FePdS2 (P-6m2)

FePdS2 was derived from VPdS2 (P-6m2) by replacing V by Fe.

Method
r2SCAN: meta-GGA DFT (our DFT code), gave the structure
HSE06: hybrid DFT (our DFT code), relaxed for itself
PBEsol: plane-wave DFT (our DFT code), relaxed for itself

Computing times, on virtual CPUs of a shared AMD EPYC server
Method | k-points | One run
r2SCAN (our DFT code) | 14×14×5 | 1.7 min on 1 CPU
PBEsol (our DFT code) | 14×14×5 | 66 s on 1 CPU
OFR2 (VASP) | 14×14×5 | not given
r2SCAN+rVV10 (our DFT code) | 14×14×5 | 57 s on 1 CPU
HSE06 (our DFT code) | 11×11×4 | 2.3 min on 6 CPUs
PBEsol+DMFT (w2dynamics) | 22×22×8 | not given
One run is the wall time to compute the 4-atom cell from scratch, at fixed geometry with those k-points, plus any analysis of its bands, orbitals and charges, which differs between methods. DMFT's k-points and times are for primitive cells, which can have fewer atoms, and one run covers its bands and all the iterations of its loop.

r2SCAN tends to overstate a metal's moments. The formation energy's elemental references include the S8 molecule. HSE06 tends to make a metal's bands too wide and its moments too large, so a GGA is often nearer to measurement. The density of states is a broadened average over interpolated bands, and can be 20% or more from the value at the Fermi level itself. Bulk FePdS2 was computed with parallel spins. At its relaxed geometry under PBEsol, one antiparallel start ends within 15 meV per magnetic atom, so the true order is left open. That test may not hold for r2SCAN, which finds much larger moments.

Structure
The crystal is hexagonal (P-6m2). Its primitive cell in POSCAR format:
FePdS2
1.0
3.1613 0 0
-1.5807 2.7378 0
0 0 7.3795
S Fe Pd
2 1 1
Direct
0 0 0.3079
0 0 0.6921
0.3333 0.6667 0.5
0 0 0

Properties
Property | Method and value
Formation energy (eV/atom) | r2SCAN gives −0.282, HSE06 gives −0.262, PBEsol gives −0.348
Spin moment per atom (μB) | r2SCAN gives 0.62, HSE06 gives 0.74, PBEsol gives 0.26
Volume per atom (Å³) | r2SCAN gives 15.97, HSE06 gives 16.97, PBEsol gives 14.67
Bulk modulus (GPa) | r2SCAN gives 95, HSE06 gives 71, PBEsol gives 111
Density of states at E_F (states/eV per atom) | r2SCAN gives 0.55, HSE06 gives 0.32, PBEsol gives 0.85
Shear modulus (GPa) | r2SCAN gives 42, HSE06 gives 31, PBEsol gives 37

It has no band gap in r2SCAN, and the states at the Fermi level are mainly S p, Pd d and Fe d. It has none in HSE06 either. Dynamical mean-field theory (PBEsol+DMFT in w2dynamics; U = 6.6 eV and J = 0.82 eV on Fe d; U = 5.1 eV and J = 0.7 eV on Pd d; a static U of 3 eV on S p) describes the paramagnet at 600 K. Such results depend on U and J, and some true Mott insulators stay metals. The paramagnet is a metal whose quasiparticles are damped, so its mass enhancement is rough. It has a mass enhancement of 2.1 and unscreened d moments of up to 1.1 μB.

Stability
At 0 K, PBEsol finds no imaginary vibration at the zone centre, though the machine-learned potential MACE-MPA-0 finds it unstable, with imaginary vibration in a supercell of 64 atoms (down to 50i cm⁻¹).